Crystal record: Er7DyFeTl3 (P63mc)

The starting structure is that of Er8CoIn3 (P63mc), with the Er on one of its sites replaced by Dy, Co replaced by Fe, and In replaced by Tl.

Method
VASP relaxed the atoms and the lattice in PBE, with PBE PAW potentials (Fe_pv, Dy_3, Er_3, Tl_d), a 520 eV cutoff, Gaussian smearing of 0.1 eV and 3×3×4 k-points along the computed cell's own vectors. The spins are collinear and spin–orbit coupling is left out, so no moment has an orbital part. An atom's moment is the part within a sphere round it, so the atoms' moments needn't add up to the cell's.

Computing times, on virtual CPUs of a shared Intel Xeon server
Method | k-points | Work | Runs | Total CPU time
PBE (VASP) | 3×3×4 | 1 cell of 24 atoms, relaxed | 3 | 5 h
A total includes any relaxation, mostly from another method's geometry, and further runs for band edges, spin states, other properties or references, whose cells and meshes can differ.

The 4f electrons of Dy are frozen in the core, as in Dy³⁺, so no computed moment includes theirs. By Hund's rules the free ion has 10 μB, from spin and orbit together, and a crystal's field can lower that. The 4f electrons of Er are frozen in the core, as in Er³⁺, so no computed moment includes theirs. By Hund's rules the free ion has 9 μB, from spin and orbit together, and a crystal's field can lower that. The PBE formation energy is against the pure elements, each relaxed by the same method, and has no fitted corrections. In a test on known compounds, such values lay typically 0.05 eV per atom from measured enthalpies, and over 0.18 in one case of ten. It doesn't show whether the crystal is stable against other compounds.

Structure
The crystal is hexagonal (P63mc). Its 24-atom cell in POSCAR format:
Er7DyFeTl3
1.0
10.2404 0 0
-5.1202 8.8684 0
0 0 7.0802
Fe Dy Er Tl
2 2 14 6
Direct
0.3333 0.6667 0.0617
0.6667 0.3333 0.5617
0.3333 0.6667 0.6856
0.6667 0.3333 0.1856
0.0795 0.5397 0.2936
0.4603 0.5397 0.2936
0.4603 0.9205 0.2936
0.9205 0.4603 0.7936
0.5397 0.4603 0.7936
0.5397 0.0795 0.7936
0.6435 0.8217 0.9931
0.1783 0.8217 0.9931
0.1783 0.3565 0.9931
0.3565 0.1783 0.4931
0.8217 0.1783 0.4931
0.8217 0.6435 0.4931
0 0 0.2777
0 0 0.7777
0.675 0.8375 0.5442
0.1625 0.8375 0.5442
0.1625 0.325 0.5442
0.325 0.1625 0.0442
0.8375 0.1625 0.0442
0.8375 0.675 0.0442

Spin moments in μB, without the 4f electrons of Dy and Er, in the same order of atoms:
PBE: 0.00 0.00 0.00 0.00 0.00 0.00 0.00 0.00 0.00 0.00 0.00 0.00 0.00 0.00 0.00 0.00 0.00 0.00 0.00 0.00 0.00 0.00 0.00 0.00

Results
Net spin moment of the 24-atom cell, without the 4f electrons of Dy and Er: PBE gives 0.00 μB
Formation energy: PBE gives −0.252 eV/atom
Volume: PBE gives 26.79 Å³ per atom

In PBE the state given has no atom with a moment of 0.1 μB or more, and no gap or one of under 0.1 eV. Its spins started with sizes of 3 μB on Fe. The crystal was first relaxed from a start with parallel spins, and one other pattern of signs was then tried at that geometry. That ended with much the same moments as the first. An order that wasn't tried may lie lower. The relaxation kept the symmetry of the atoms and their starting spins. Any distortions of under 0.02 Å were then averaged out.